Relaxed structures from a DFT study of Si on N's site in GaN (P63mc)

They can include metastable forms and reference structures, such as a clean host or a free molecule. Learned potentials proposed many of the starting structures, and made any amorphous part.

A periodic cell (Ga70N69Si, charge +1, atomic moments summing to 1.4 μB), relaxed in r2SCAN:
140
Lattice="9.5516 5.5146 -5.1844 3.1839 11.0292 5.1844 11.1435 -2.7573 5.1844" pbc="T T T"
Si 9.543 7.369 -3.293
N 11.179 4.538 -3.245
N 7.926 4.562 -3.234
Ga 6.327 3.635 -2.587
Ga 9.549 3.681 -2.587
Ga 11.422 6.274 -2.486
Ga 7.69 6.307 -2.443
N 1.674 0.871 -0.774
N 12.736 3.677 -0.652
N 6.357 3.671 -0.636
N 9.546 3.682 -0.64
N 15.916 3.677 -0.649
N 11.174 6.417 -0.59
N 14.337 6.436 -0.639
N 12.732 9.195 -0.632
N 11.152 11.965 -0.636
N 7.913 6.411 -0.549
N 9.55 9.256 -0.53
Ga 3.191 1.827 -0.029
Ga 6.373 1.833 0.003
Ga 9.548 1.836 -0.017
Ga 12.743 1.839 -0.018
Ga 4.765 4.593 0.007
Ga 7.95 4.56 0.043
Ga 11.142 4.562 0.027
Ga 14.326 4.595 -0.005
Ga 17.514 4.587 -0.022
Ga 6.326 7.368 0.042
Ga 9.545 7.365 -0.018
Ga 12.765 7.373 0.03
Ga 15.932 7.355 0.005
Ga 7.924 10.141 0.042
Ga 11.173 10.143 0.046
Ga 14.332 10.114 0.004
Ga 12.745 12.882 0.004
N 4.787 -0.921 1.947
N 3.256 1.84 1.941
N 9.549 1.849 1.929
N 12.748 1.851 1.929
N 14.292 4.604 1.942
N 17.436 4.596 1.944
N 9.55 7.355 1.934
N 19.067 7.417 1.948
N 17.496 10.13 1.941
N 15.926 12.848 1.94
N 9.547 12.85 1.945
N 6.4 1.845 1.953
N 15.909 1.838 1.952
N 1.605 4.645 1.958
N 4.769 4.595 1.958
N 7.953 4.59 1.976
N 11.13 4.591 1.962
N 6.358 7.351 1.976
N 12.735 7.359 1.964
N 15.919 7.355 1.954
N 7.942 10.112 1.976
N 11.152 10.121 1.98
N 14.324 10.112 1.954
N 12.738 12.879 1.955
Ga 11.149 0.947 2.517
Ga 4.847 0.91 2.596
Ga 7.981 0.917 2.586
Ga 14.317 0.916 2.585
Ga 3.179 3.684 2.604
Ga 6.361 3.677 2.604
Ga 9.543 3.673 2.603
Ga 12.718 3.678 2.596
Ga 15.847 3.671 2.595
Ga 4.769 6.433 2.603
Ga 7.963 6.437 2.585
Ga 11.136 6.435 2.582
Ga 14.325 6.436 2.585
Ga 17.507 6.44 2.596
Ga 6.358 9.187 2.603
Ga 9.548 9.193 2.58
Ga 12.739 9.196 2.599
Ga 15.917 9.198 2.583
Ga 19.08 9.25 2.586
Ga 7.957 11.946 2.595
Ga 14.329 11.95 2.585
Ga 11.147 11.959 2.594
Ga 17.518 11.955 2.579
Ga 15.961 14.657 2.584
Ga 20.669 6.712 2.755
N 9.51 -1.866 4.443
N 7.971 0.914 4.545
N 14.317 0.914 4.545
N 11.149 0.951 4.462
N 9.551 3.673 4.549
N 12.73 3.676 4.546
N 15.904 3.674 4.547
N 7.966 6.432 4.536
N 11.139 6.431 4.529
N 14.325 6.428 4.529
N 17.515 6.429 4.544
N 3.186 9.205 4.542
N 6.375 9.18 4.549
N 9.551 9.188 4.53
N 12.736 9.19 4.545
N 15.923 9.193 4.536
N 19.104 9.2 4.534
N 7.974 11.946 4.544
N 20.692 11.95 4.54
N 11.144 11.955 4.537
N 14.33 11.952 4.537
N 17.516 11.958 4.526
N 6.366 3.675 4.551
N 4.774 6.434 4.55
Ga 11.183 -0.963 4.83
Ga 9.564 1.835 5.174
Ga 12.725 1.839 5.178
Ga 7.96 4.599 5.176
Ga 11.139 4.601 5.179
Ga 14.314 4.6 5.185
Ga 6.375 7.344 5.175
Ga 12.732 7.343 5.156
Ga 15.911 7.347 5.156
Ga 9.555 7.355 5.172
Ga 4.791 10.11 5.159
Ga 7.966 10.105 5.174
Ga 11.136 10.114 5.156
Ga 14.327 10.11 5.163
Ga 17.517 10.125 5.158
Ga 20.693 10.115 5.18
Ga 19.101 12.87 5.179
Ga 22.28 12.874 5.167
N 11.142 4.609 7.134
N 14.339 4.615 7.135
N 12.735 7.337 7.103
N 15.924 7.331 7.098
N 9.555 7.357 7.125
N 11.132 10.122 7.104
N 14.335 10.109 7.122
N 17.538 10.125 7.1
Ga 12.71 9.176 7.686
Ga 15.965 9.169 7.67
Ga 12.751 3.733 7.782
Ga 11.143 6.446 7.77
Ga 14.33 6.451 7.766
Ga 9.563 9.188 7.767

A periodic cell (Ga70N69Si, charge +3), relaxed in r2SCAN:
140
Lattice="9.5516 5.5146 -5.1844 3.1839 11.0292 5.1844 11.1435 -2.7573 5.1844" pbc="T T T"
N 11.139 4.64 -3.249
N 7.976 4.651 -3.239
Ga 11.257 6.468 -2.673
Ga 6.37 3.675 -2.583
Ga 9.564 3.708 -2.587
Ga 7.737 6.376 -2.497
N 1.707 0.842 -0.746
N 11.112 6.484 -0.708
N 6.396 3.689 -0.638
N 9.555 3.697 -0.64
N 12.725 3.711 -0.64
N 15.924 3.684 -0.635
N 14.325 6.439 -0.634
N 7.95 6.458 -0.619
N 12.724 9.202 -0.626
N 11.132 11.932 -0.646
N 9.455 9.26 -0.409
Ga 3.243 1.83 -0.008
Ga 6.395 1.852 0.023
Ga 9.539 1.864 -0.016
Ga 12.749 1.878 -0.025
Ga 4.819 4.604 0.01
Ga 7.975 4.596 0.031
Ga 11.134 4.638 -0.02
Ga 14.329 4.608 -0.008
Ga 17.498 4.607 -0.006
Ga 6.335 7.375 0.043
Ga 12.725 7.361 -0.006
Ga 15.9 7.368 0.008
Ga 11.141 10.124 0.036
Ga 14.321 10.12 0.026
Ga 12.731 12.857 0.005
Ga 9.548 7.366 0.051
Ga 7.848 10.202 0.161
Si 21.358 5.72 1.488
N 3.336 1.835 1.941
N 15.94 1.854 1.947
N 1.658 4.432 1.884
N 11.129 4.618 1.936
N 14.313 4.608 1.945
N 12.68 7.365 1.946
N 4.791 -0.925 1.958
N 6.428 1.85 1.97
N 9.565 1.85 1.978
N 12.764 1.858 1.973
N 4.822 4.605 1.954
N 7.977 4.606 1.969
N 17.473 4.641 1.952
N 6.359 7.349 1.975
N 9.528 7.358 1.98
N 15.807 7.394 1.956
N 18.829 7.529 2.016
N 11.128 10.126 1.979
N 14.292 10.139 1.979
N 17.447 10.184 1.971
N 9.567 12.885 1.96
N 12.727 12.902 1.962
N 15.889 12.904 1.975
N 7.919 10.137 2.055
Ga 11.162 0.927 2.314
Ga 4.866 0.898 2.606
Ga 7.98 0.916 2.616
Ga 14.369 0.915 2.569
Ga 3.302 3.649 2.628
Ga 6.399 3.681 2.617
Ga 9.56 3.699 2.615
Ga 12.717 3.724 2.565
Ga 15.867 3.676 2.599
Ga 4.771 6.428 2.613
Ga 7.948 6.438 2.624
Ga 11.111 6.445 2.609
Ga 14.252 6.445 2.586
Ga 17.323 6.478 2.625
Ga 6.35 9.169 2.64
Ga 9.537 9.203 2.612
Ga 12.711 9.199 2.605
Ga 15.88 9.229 2.605
Ga 19.019 9.315 2.643
Ga 7.984 11.978 2.631
Ga 11.15 11.963 2.605
Ga 14.311 11.973 2.609
Ga 17.484 12.005 2.597
Ga 15.921 14.737 2.59
Ga 20.022 6.492 3.021
N 9.505 -1.883 4.508
N 14.383 0.908 4.512
N 12.72 3.707 4.522
N 15.914 3.683 4.547
N 14.301 6.428 4.536
N 3.179 9.181 4.541
N 20.692 11.937 4.549
Ga 11.185 -1.092 4.607
N 7.968 0.922 4.569
N 6.362 3.684 4.565
N 9.552 3.654 4.566
N 4.769 6.434 4.558
N 7.955 6.432 4.567
N 11.122 6.42 4.556
N 17.494 6.443 4.567
N 6.377 9.17 4.573
N 9.552 9.187 4.558
N 12.725 9.184 4.569
N 15.913 9.197 4.57
N 19.081 9.223 4.583
N 8.002 11.953 4.563
N 11.156 11.958 4.555
N 14.33 11.956 4.592
N 17.509 11.984 4.552
N 11.193 0.793 5.022
Ga 12.884 1.923 5.08
Ga 7.947 4.605 5.207
Ga 11.118 4.598 5.204
Ga 14.326 4.611 5.191
Ga 6.362 7.341 5.21
Ga 12.707 7.335 5.174
Ga 15.878 7.345 5.176
Ga 9.542 7.356 5.197
Ga 4.788 10.066 5.174
Ga 7.969 10.107 5.195
Ga 11.127 10.123 5.179
Ga 14.313 10.096 5.165
Ga 20.691 10.108 5.197
Ga 17.5 10.156 5.177
Ga 22.28 12.832 5.173
Ga 19.114 12.879 5.178
Ga 9.492 1.862 5.282
N 14.289 4.534 7.139
N 12.723 7.31 7.125
N 15.901 7.291 7.115
N 11.131 10.121 7.135
N 17.541 10.125 7.117
N 11.123 4.556 7.152
N 9.556 7.346 7.151
N 14.336 10.072 7.219
Ga 12.657 9.131 7.704
Ga 16.017 9.117 7.673
Ga 12.695 3.614 7.784
Ga 11.132 6.409 7.782
Ga 14.304 6.389 7.773
Ga 9.55 9.179 7.78

A periodic cell (Ga70N69Si, atomic moments summing to 0.7 μB), relaxed in r2SCAN:
140
Lattice="9.5516 5.5146 -5.1844 3.1839 11.0292 5.1844 11.1435 -2.7573 5.1844" pbc="T T T"
Si 9.558 7.359 -3.273
N 7.918 4.539 -3.23
N 11.203 4.482 -3.24
Ga 6.328 3.627 -2.584
Ga 9.556 3.676 -2.592
Ga 11.325 6.253 -2.487
Ga 7.734 6.299 -2.439
N 1.655 0.882 -0.761
N 6.354 3.663 -0.631
N 9.548 3.681 -0.639
N 12.745 3.669 -0.647
N 15.922 3.675 -0.643
N 11.193 6.397 -0.555
N 14.345 6.429 -0.634
N 12.728 9.186 -0.63
N 9.545 9.252 -0.554
N 11.149 11.965 -0.634
N 7.908 6.402 -0.533
Ga 3.175 1.821 -0.003
Ga 6.366 1.826 0.008
Ga 9.545 1.837 -0.024
Ga 12.749 1.837 -0.02
Ga 4.761 4.587 0.012
Ga 7.949 4.556 0.044
Ga 11.15 4.558 0.035
Ga 14.33 4.591 -0.002
Ga 17.525 4.586 -0.01
Ga 6.329 7.363 0.043
Ga 9.556 7.356 -0.036
Ga 12.764 7.356 0.029
Ga 15.935 7.351 0.006
Ga 7.932 10.135 0.035
Ga 11.16 10.134 0.03
Ga 14.324 10.107 0.001
Ga 12.742 12.881 0.006
N 9.539 1.85 1.917
N 12.755 1.852 1.921
N 14.299 4.599 1.948
N 9.55 7.352 1.931
N 19.037 7.462 1.944
N 17.488 10.139 1.94
N 9.539 12.84 1.948
N 15.932 12.833 1.94
N 4.791 -0.929 1.951
N 3.237 1.818 1.959
N 6.392 1.838 1.957
N 15.909 1.832 1.958
N 4.761 4.588 1.963
N 7.95 4.585 1.98
N 11.131 4.58 1.973
N 17.447 4.586 1.954
N 1.603 4.66 1.959
N 6.353 7.35 1.98
N 12.74 7.356 1.971
N 15.919 7.35 1.956
N 7.94 10.108 1.973
N 11.148 10.113 1.972
N 14.322 10.106 1.952
N 12.733 12.866 1.956
Ga 11.146 0.958 2.506
Ga 4.823 0.907 2.597
Ga 7.978 0.915 2.588
Ga 14.315 0.914 2.593
Ga 3.158 3.665 2.6
Ga 6.356 3.671 2.604
Ga 9.541 3.668 2.606
Ga 12.723 3.674 2.6
Ga 15.859 3.668 2.6
Ga 4.765 6.427 2.604
Ga 7.963 6.436 2.582
Ga 11.136 6.432 2.577
Ga 14.329 6.433 2.589
Ga 17.517 6.437 2.593
Ga 6.355 9.187 2.605
Ga 9.546 9.187 2.577
Ga 12.736 9.192 2.597
Ga 15.918 9.194 2.581
Ga 19.074 9.262 2.587
Ga 7.949 11.94 2.601
Ga 11.142 11.95 2.59
Ga 14.329 11.945 2.581
Ga 17.52 11.954 2.58
Ga 15.966 14.645 2.587
Ga 20.634 6.682 2.695
N 9.517 -1.859 4.445
N 11.145 0.991 4.423
N 7.974 0.913 4.546
N 9.546 3.682 4.549
N 12.734 3.682 4.549
N 7.964 6.435 4.534
N 11.141 6.434 4.529
N 14.328 6.429 4.533
N 17.515 6.426 4.546
N 3.187 9.204 4.546
N 6.371 9.182 4.549
N 9.55 9.188 4.53
N 12.736 9.19 4.544
N 15.925 9.192 4.534
N 19.102 9.202 4.537
N 11.14 11.95 4.534
N 14.332 11.951 4.534
N 17.522 11.953 4.527
N 20.696 11.951 4.541
N 14.313 0.911 4.551
N 6.365 3.673 4.553
N 15.902 3.67 4.553
N 4.772 6.431 4.552
N 7.963 11.943 4.55
Ga 11.171 -0.903 4.881
Ga 9.566 1.843 5.179
Ga 12.716 1.841 5.182
Ga 7.956 4.602 5.177
Ga 11.138 4.603 5.179
Ga 14.316 4.601 5.192
Ga 6.372 7.346 5.177
Ga 12.733 7.345 5.158
Ga 15.916 7.347 5.159
Ga 9.554 7.354 5.171
Ga 4.787 10.12 5.178
Ga 7.963 10.102 5.18
Ga 11.135 10.112 5.158
Ga 14.328 10.11 5.162
Ga 17.517 10.122 5.164
Ga 20.692 10.115 5.183
Ga 19.105 12.868 5.185
Ga 22.286 12.883 5.175
N 11.142 4.617 7.135
N 14.34 4.62 7.141
N 12.74 7.343 7.105
N 15.924 7.337 7.101
N 9.558 7.358 7.126
N 11.136 10.12 7.105
N 14.335 10.115 7.114
N 17.532 10.122 7.106
Ga 12.719 9.182 7.698
Ga 15.954 9.175 7.691
Ga 12.749 3.729 7.782
Ga 11.149 6.45 7.771
Ga 14.333 6.454 7.772
Ga 9.567 9.19 7.771

A periodic cell (Ga70N69Si, charge +2, atomic moments summing to 2 μB), relaxed in r2SCAN:
140
Lattice="9.5516 5.5146 -5.1844 3.1839 11.0292 5.1844 11.1435 -2.7573 5.1844" pbc="T T T"
Si 9.55 7.353 -3.316
N 7.924 4.534 -3.243
N 11.171 4.543 -3.24
Ga 6.32 3.618 -2.587
Ga 9.55 3.665 -2.583
Ga 7.664 6.261 -2.47
Ga 11.44 6.265 -2.464
N 1.642 0.891 -0.711
N 6.36 3.668 -0.639
N 9.548 3.678 -0.64
N 12.737 3.674 -0.649
N 15.912 3.671 -0.646
N 7.927 6.413 -0.588
N 11.178 6.414 -0.584
N 14.339 6.433 -0.636
N 9.554 9.229 -0.585
N 12.739 9.191 -0.632
N 11.151 11.956 -0.637
Ga 3.203 1.836 -0.014
Ga 6.372 1.828 0.001
Ga 9.545 1.831 -0.018
Ga 12.746 1.836 -0.019
Ga 4.773 4.592 0.007
Ga 7.954 4.556 0.033
Ga 11.144 4.555 0.03
Ga 14.325 4.593 -0.002
Ga 17.493 4.594 -0.02
Ga 6.332 7.367 0.034
Ga 9.552 7.353 -0.012
Ga 12.772 7.372 0.038
Ga 15.929 7.359 0.007
Ga 7.926 10.13 0.03
Ga 11.18 10.131 0.038
Ga 14.337 10.114 0.008
Ga 12.746 12.871 0.007
N 4.781 -0.922 1.949
N 3.252 1.841 1.948
N 6.396 1.844 1.95
N 9.543 1.853 1.932
N 12.753 1.853 1.932
N 14.299 4.604 1.944
N 17.442 4.594 1.942
N 1.63 4.654 1.947
N 9.551 7.353 1.93
N 19.071 7.403 1.94
N 17.497 10.123 1.942
N 9.545 12.839 1.944
N 15.924 12.848 1.942
N 15.911 1.833 1.953
N 4.776 4.595 1.955
N 7.952 4.593 1.965
N 11.132 4.59 1.962
N 6.362 7.347 1.966
N 12.739 7.357 1.97
N 15.923 7.354 1.957
N 7.949 10.103 1.962
N 11.149 10.111 1.969
N 14.326 10.109 1.957
N 12.739 12.869 1.957
Ga 11.147 0.971 2.501
Ga 4.85 0.907 2.601
Ga 7.974 0.916 2.585
Ga 14.32 0.915 2.587
Ga 3.198 3.684 2.61
Ga 6.364 3.676 2.602
Ga 9.54 3.682 2.598
Ga 12.723 3.684 2.595
Ga 15.845 3.664 2.598
Ga 4.774 6.431 2.602
Ga 7.963 6.436 2.585
Ga 11.139 6.435 2.583
Ga 14.33 6.436 2.591
Ga 17.501 6.437 2.601
Ga 6.367 9.179 2.599
Ga 9.55 9.187 2.583
Ga 12.741 9.194 2.602
Ga 15.917 9.196 2.59
Ga 19.079 9.252 2.588
Ga 7.959 11.934 2.594
Ga 11.146 11.949 2.591
Ga 14.331 11.944 2.59
Ga 17.515 11.95 2.582
Ga 15.961 14.653 2.589
Ga 20.699 6.776 2.719
N 9.502 -1.869 4.468
N 7.968 0.914 4.544
N 14.321 0.914 4.546
N 11.146 0.975 4.472
N 6.368 3.674 4.548
N 9.549 3.681 4.545
N 12.735 3.683 4.544
N 15.91 3.671 4.545
N 4.776 6.432 4.548
N 7.965 6.435 4.534
N 11.139 6.431 4.531
N 14.329 6.429 4.536
N 17.513 6.428 4.543
N 3.185 9.198 4.545
N 6.372 9.183 4.545
N 9.548 9.186 4.531
N 15.921 9.192 4.548
N 19.104 9.192 4.534
N 7.966 11.942 4.544
N 11.142 11.949 4.536
N 14.33 11.947 4.548
N 17.516 11.95 4.532
N 20.688 11.942 4.538
N 12.736 9.189 4.553
Ga 11.142 -0.92 4.701
Ga 9.544 1.854 5.166
Ga 12.745 1.855 5.17
Ga 7.955 4.604 5.177
Ga 11.14 4.603 5.177
Ga 14.322 4.602 5.185
Ga 6.374 7.343 5.177
Ga 12.732 7.341 5.158
Ga 15.912 7.348 5.166
Ga 9.553 7.352 5.174
Ga 4.787 10.094 5.167
Ga 7.965 10.102 5.177
Ga 11.132 10.11 5.158
Ga 14.326 10.108 5.174
Ga 17.516 10.118 5.166
Ga 20.693 10.107 5.182
Ga 22.277 12.85 5.164
Ga 19.1 12.864 5.18
N 11.144 4.601 7.133
N 14.347 4.617 7.134
N 12.734 7.332 7.112
N 15.927 7.338 7.116
N 9.552 7.353 7.127
N 11.125 10.118 7.111
N 17.533 10.117 7.117
N 14.33 10.111 7.158
Ga 12.692 9.165 7.678
Ga 15.966 9.167 7.686
Ga 12.762 3.747 7.785
Ga 11.136 6.439 7.77
Ga 14.333 6.448 7.77
Ga 9.553 9.182 7.77

A periodic cell (Ga70N69Si, charge +5), relaxed in r2SCAN:
140
Lattice="9.5516 5.5146 -5.1844 3.1839 11.0292 5.1844 11.1435 -2.7573 5.1844" pbc="T T T"
N 11.108 4.603 -3.245
N 7.954 4.808 -3.222
Ga 6.246 3.52 -2.687
Ga 9.543 3.703 -2.558
Ga 11.276 6.347 -2.54
Ga 6.831 5.785 -1.743
N 1.643 0.897 -0.676
N 12.709 3.677 -0.665
N 15.873 3.661 -0.655
N 6.411 3.801 -0.733
N 11.127 6.436 -0.651
N 14.317 6.452 -0.659
N 9.547 9.174 -0.651
N 11.155 11.929 -0.659
N 9.549 3.677 -0.628
N 12.735 9.189 -0.641
N 7.924 6.412 -0.404
N 19.116 3.683 -0.337
Ga 14.271 4.62 -0.059
Ga 17.378 4.649 -0.125
Ga 3.217 1.843 -0.017
Ga 6.382 1.847 -0.026
Ga 9.555 1.827 -0.009
Ga 12.73 1.839 -0.029
Ga 4.75 4.579 0.03
Ga 11.142 4.585 0.013
Ga 9.553 7.353 0.009
Ga 12.735 7.371 0.012
Ga 15.898 7.367 0.014
Ga 7.951 10.114 0.013
Ga 11.16 10.1 0.012
Ga 14.323 10.107 0.027
Ga 12.738 12.841 0.014
Ga 8.058 4.538 0.187
Ga 6.368 7.468 0.188
Si 19.309 3.796 1.491
N 4.759 -0.903 1.949
N 3.157 1.849 1.931
N 15.901 1.827 1.909
N 6.355 1.868 1.918
N 9.538 1.852 1.944
N 12.74 1.853 1.929
N 1.588 4.568 1.931
N 14.276 4.635 1.9
N 19.092 7.32 1.938
N 9.56 12.805 1.9
N 17.694 4.486 1.961
N 4.769 4.592 1.951
N 11.124 4.603 1.953
N 15.944 7.307 1.963
N 9.547 7.351 1.952
N 12.726 7.356 1.955
N 7.956 10.091 1.952
N 11.141 10.102 1.954
N 14.318 10.105 1.973
N 17.501 10.095 1.95
N 12.708 12.913 1.963
N 15.9 12.866 1.95
N 7.954 4.574 2.062
N 6.347 7.36 2.063
Ga 11.137 0.964 2.529
Ga 15.721 3.649 2.497
Ga 4.788 0.93 2.578
Ga 14.285 0.895 2.576
Ga 7.947 0.951 2.566
Ga 3.183 3.676 2.61
Ga 6.346 3.675 2.64
Ga 9.563 3.67 2.642
Ga 12.696 3.683 2.578
Ga 4.764 6.415 2.641
Ga 7.968 6.439 2.635
Ga 11.135 6.439 2.6
Ga 17.53 6.415 2.625
Ga 14.315 6.462 2.591
Ga 20.686 6.593 2.644
Ga 6.368 9.205 2.643
Ga 9.552 9.182 2.6
Ga 12.73 9.188 2.606
Ga 15.916 9.179 2.591
Ga 19.086 9.201 2.572
Ga 7.946 11.913 2.578
Ga 11.162 11.925 2.591
Ga 17.488 11.935 2.568
Ga 14.315 11.952 2.591
Ga 15.919 14.685 2.573
N 7.947 0.938 4.533
N 14.333 0.921 4.527
N 11.152 0.974 4.51
N 16.053 3.648 4.45
N 12.77 3.681 4.525
N 14.337 6.425 4.538
N 3.194 9.169 4.533
N 15.915 9.185 4.547
N 19.093 9.167 4.519
N 14.32 11.946 4.547
N 17.491 11.936 4.523
N 20.66 11.914 4.528
N 7.981 11.973 4.525
N 11.141 11.959 4.538
N 6.359 3.675 4.572
N 9.566 3.671 4.574
N 4.77 6.425 4.572
N 7.961 6.433 4.571
N 11.143 6.427 4.552
N 17.512 6.431 4.556
N 6.37 9.204 4.575
N 9.546 9.192 4.551
N 12.729 9.187 4.575
Ga 11.276 -0.843 4.889
Ga 20.689 10.049 5.125
Ga 22.265 12.726 5.059
Ga 19.063 12.844 5.122
Ga 9.539 1.85 5.177
Ga 12.758 1.863 5.168
Ga 7.957 4.597 5.188
Ga 11.159 4.596 5.184
Ga 14.342 4.604 5.159
Ga 6.368 7.349 5.188
Ga 12.729 7.334 5.167
Ga 9.548 7.351 5.184
Ga 15.912 7.361 5.175
Ga 4.78 10.093 5.177
Ga 7.968 10.122 5.184
Ga 11.124 10.114 5.167
Ga 14.333 10.113 5.16
Ga 17.509 10.104 5.155
N 11.15 4.574 7.133
N 14.348 4.57 7.102
N 9.538 7.345 7.138
N 15.925 7.335 7.128
N 17.526 10.107 7.113
N 12.735 7.335 7.164
N 11.127 10.119 7.164
N 14.335 10.115 7.17
Ga 12.726 9.186 7.572
Ga 11.113 6.411 7.741
Ga 9.516 9.176 7.741
Ga 15.954 9.164 7.712
Ga 12.751 3.682 7.762
Ga 14.349 6.408 7.75

A periodic cell (Ga70N69Si, charge +4, atomic moments summing to 0.7 μB), relaxed in r2SCAN:
140
Lattice="9.5516 5.5146 -5.1844 3.1839 11.0292 5.1844 11.1435 -2.7573 5.1844" pbc="T T T"
N 7.979 4.619 -3.249
N 11.134 4.625 -3.246
Ga 6.366 3.657 -2.587
Ga 9.56 3.685 -2.586
Ga 11.3 6.393 -2.582
Ga 7.73 6.328 -2.501
N 1.684 0.856 -0.729
N 11.13 6.464 -0.671
N 6.395 3.683 -0.641
N 9.557 3.687 -0.64
N 12.731 3.7 -0.641
N 15.924 3.679 -0.637
N 7.964 6.448 -0.631
N 14.335 6.44 -0.636
N 12.738 9.196 -0.615
N 11.144 11.925 -0.647
N 9.508 9.24 -0.427
Ga 3.237 1.826 -0.022
Ga 6.389 1.847 0.018
Ga 9.532 1.854 -0.02
Ga 12.763 1.867 -0.032
Ga 4.822 4.603 0.006
Ga 7.976 4.585 0.029
Ga 11.139 4.606 -0.006
Ga 14.335 4.604 -0.011
Ga 17.504 4.597 -0.014
Ga 9.552 7.346 0.049
Ga 6.351 7.367 0.038
Ga 12.747 7.359 0.014
Ga 15.922 7.361 0.007
Ga 14.342 10.116 0.029
Ga 12.745 12.857 0.009
Ga 11.18 10.127 0.067
Ga 7.865 10.166 0.138
Si 21.431 5.667 1.344
N 3.275 1.844 1.943
N 15.945 1.849 1.945
N 1.581 4.416 1.898
N 11.134 4.608 1.94
N 14.33 4.607 1.94
N 17.506 4.628 1.943
N 4.778 -0.92 1.956
N 6.408 1.848 1.965
N 9.554 1.848 1.97
N 12.771 1.857 1.969
N 4.798 4.597 1.953
N 7.972 4.596 1.966
N 6.368 7.337 1.969
N 9.54 7.351 1.972
N 12.711 7.357 1.956
N 15.874 7.372 1.957
N 18.946 7.467 1.999
N 7.936 10.119 2.036
N 11.144 10.116 1.995
N 14.313 10.121 1.983
N 17.469 10.152 1.963
N 9.573 12.869 1.955
N 12.738 12.883 1.964
N 15.897 12.884 1.973
Ga 11.163 0.949 2.279
Ga 4.856 0.899 2.605
Ga 7.97 0.912 2.608
Ga 14.373 0.913 2.566
Ga 6.39 3.679 2.613
Ga 9.559 3.694 2.611
Ga 12.73 3.726 2.556
Ga 15.884 3.675 2.592
Ga 4.782 6.424 2.613
Ga 7.957 6.428 2.62
Ga 11.129 6.439 2.602
Ga 14.296 6.442 2.584
Ga 17.409 6.456 2.627
Ga 6.364 9.157 2.634
Ga 9.547 9.188 2.613
Ga 12.73 9.189 2.612
Ga 15.902 9.205 2.604
Ga 19.039 9.295 2.629
Ga 7.995 11.958 2.623
Ga 11.155 11.956 2.608
Ga 14.321 11.955 2.612
Ga 17.494 11.981 2.591
Ga 15.928 14.712 2.59
Ga 3.284 3.659 2.651
Ga 20.308 6.68 2.982
Ga 11.142 -1.07 4.388
N 9.485 -1.9 4.479
N 14.379 0.911 4.52
N 12.732 3.726 4.515
N 15.926 3.678 4.541
N 11.128 6.421 4.545
N 14.319 6.429 4.532
N 3.187 9.178 4.539
N 20.696 11.926 4.544
N 17.519 11.968 4.546
N 7.986 0.914 4.56
N 9.566 3.644 4.56
N 6.373 3.676 4.559
N 4.777 6.426 4.557
N 7.961 6.424 4.562
N 17.506 6.434 4.565
N 6.375 9.171 4.571
N 9.55 9.182 4.556
N 12.731 9.181 4.58
N 15.919 9.192 4.578
N 19.097 9.195 4.568
N 7.993 11.949 4.561
N 14.332 11.946 4.605
N 11.15 11.952 4.554
N 11.22 0.778 4.962
Ga 12.887 1.952 5.046
Ga 14.319 10.088 5.15
Ga 9.523 1.844 5.244
Ga 7.958 4.595 5.197
Ga 11.123 4.605 5.191
Ga 14.347 4.616 5.182
Ga 6.369 7.337 5.204
Ga 12.719 7.324 5.164
Ga 15.897 7.338 5.172
Ga 9.546 7.352 5.194
Ga 4.785 10.074 5.171
Ga 7.966 10.103 5.191
Ga 11.123 10.118 5.171
Ga 17.517 10.139 5.172
Ga 20.695 10.1 5.195
Ga 22.285 12.828 5.164
Ga 19.119 12.872 5.174
N 14.309 4.541 7.131
N 11.133 4.558 7.14
N 9.555 7.345 7.145
N 12.727 7.293 7.112
N 15.916 7.288 7.116
N 11.112 10.122 7.121
N 17.557 10.12 7.116
N 14.333 10.073 7.29
Ga 12.615 9.106 7.675
Ga 16.047 9.105 7.67
Ga 12.717 3.684 7.792
Ga 11.13 6.409 7.78
Ga 14.318 6.397 7.773
Ga 9.537 9.178 7.78

A periodic cell (Ga36N35Si, charge +3), relaxed in r2SCAN:
72
Lattice="9.5516 0 0 4.7758 8.2719 0 0 0 10.3689" pbc="T T T"
Ga 4.772 4.62 0.026
Ga 9.594 7.358 0.034
Ga 6.387 1.895 0.08
Ga 7.942 4.603 0.083
Ga 11.187 4.581 0.094
Ga 12.794 7.371 0.111
Si 9.301 2.042 1.17
N 3.18 1.868 1.931
N 6.355 7.351 1.93
N 6.265 1.9 2.023
N 4.713 4.636 1.966
N 11.087 4.604 2.035
N 7.846 4.716 2.012
N 9.546 7.377 1.977
N 12.713 7.399 2.056
Ga 1.559 0.935 2.405
Ga 4.705 0.925 2.615
Ga 3.155 3.693 2.615
Ga 6.292 3.747 2.64
Ga 11.104 6.45 2.65
Ga 4.773 6.455 2.616
Ga 7.934 6.521 2.621
Ga 9.402 3.878 2.719
Ga 7.693 0.897 2.76
N 1.579 0.941 4.458
N 4.775 0.926 4.553
N 3.179 3.706 4.557
N 6.344 3.718 4.583
N 9.527 3.717 4.638
N 4.773 6.444 4.556
N 7.975 6.465 4.562
N 11.133 6.456 4.59
N 7.936 0.944 4.659
Ga 3.192 1.867 5.116
Ga 9.586 1.851 5.095
Ga 6.366 7.356 5.122
Ga 6.3 1.906 5.199
Ga 4.757 4.622 5.221
Ga 11.169 4.628 5.195
Ga 7.905 4.651 5.21
Ga 12.742 7.316 5.187
Ga 9.55 7.377 5.225
N 3.28 1.87 7.066
N 6.399 7.267 7.069
N 6.371 1.882 7.164
N 4.777 4.607 7.171
N 7.948 4.596 7.177
N 11.167 4.611 7.179
N 12.752 7.332 7.167
N 9.579 7.358 7.177
N 9.613 1.812 7.252
Ga 7.909 0.895 7.45
Ga 1.87 0.769 7.585
Ga 9.558 3.754 7.569
Ga 4.817 0.917 7.809
Ga 3.207 3.673 7.803
Ga 6.352 3.706 7.838
Ga 4.804 6.429 7.81
Ga 8 6.427 7.808
Ga 11.154 6.444 7.849
Ga 9.772 1.692 9.273
N 1.836 0.794 9.524
N 4.881 0.923 9.749
N 3.191 3.678 9.746
N 8.035 6.39 9.745
N 6.38 3.699 9.773
N 11.203 6.436 9.797
N 4.796 6.468 9.753
N 9.584 3.439 10.13
N 8.206 1.077 10.234
Ga 3.26 1.842 10.356
Ga 6.426 7.316 10.364
